Tetragonal In4GaAs2Bi3 from first principles

In4GaAs2Bi3 was modelled from In4GaAs2Sb3 (I-4m2; itself made from InSb by substitution) by replacing Sb by Bi.

The DFT code relaxed the cell in PBE, with the DFT code's soft PAW datasets, plane waves to 420 eV, Gaussian smearing of 0.1 eV. A copy was also relaxed with the machine-learned potential SevenNet-0 and r2SCAN.

Computing times, on virtual CPUs of a shared Intel Xeon (Granite Rapids) server
Method | k-points | One run
PBE | 7×7×7 | 5 min on 1 CPU
r2SCAN | 7×7×7 | 2.4 min on 2 CPUs
HSE06 | 4×4×4 | 5.4 min on 4 CPUs
SevenNet-0 | n/a | under 1 s on 1 CPU
One run is the wall time to compute the 10-atom cell from scratch, at fixed geometry with those k-points, plus any analysis of its bands, orbitals and charges, which differs between methods.

The density of states is a broadened average over interpolated bands, and can be 20% or more from the value at the Fermi level itself. The orbitals' densities at the program's own Fermi level add up to more than the PBE density of states. Two such values in three are over 10% too low, and some by half.

data_In4GaAs2Bi3
_symmetry_space_group_name_H-M 'I-4m2'
_symmetry_Int_Tables_number 119
_cell_length_a 4.58
_cell_length_b 4.58
_cell_length_c 32.723
_cell_angle_alpha 90
_cell_angle_beta 90
_cell_angle_gamma 90
loop_
_atom_site_label
_atom_site_fract_x
_atom_site_fract_y
_atom_site_fract_z
Ga1 0 0 0.5
As1 0 0.5 0.0385
In1 0 0 0.0837
In2 0 0 0.3056
Bi1 0 0.5 0.25
Bi2 0.5 0 0.1393

Property | PBE | SevenNet-0 | r2SCAN
Formation energy (eV/atom) | −0.047 | −0.060 | −0.142
Volume per atom (Å³) | 34.32 | 34.09 | 32.92
Bulk modulus (GPa) | n/a | 37 | n/a
Density of states at E_F (states/eV per atom) | 0.13 | n/a | 0.06
Highest phonon at Γ (cm⁻¹) | 193 | 205 | n/a

It has no band gap in PBE.

At 0 K, PBE finds no imaginary vibration at the zone centre.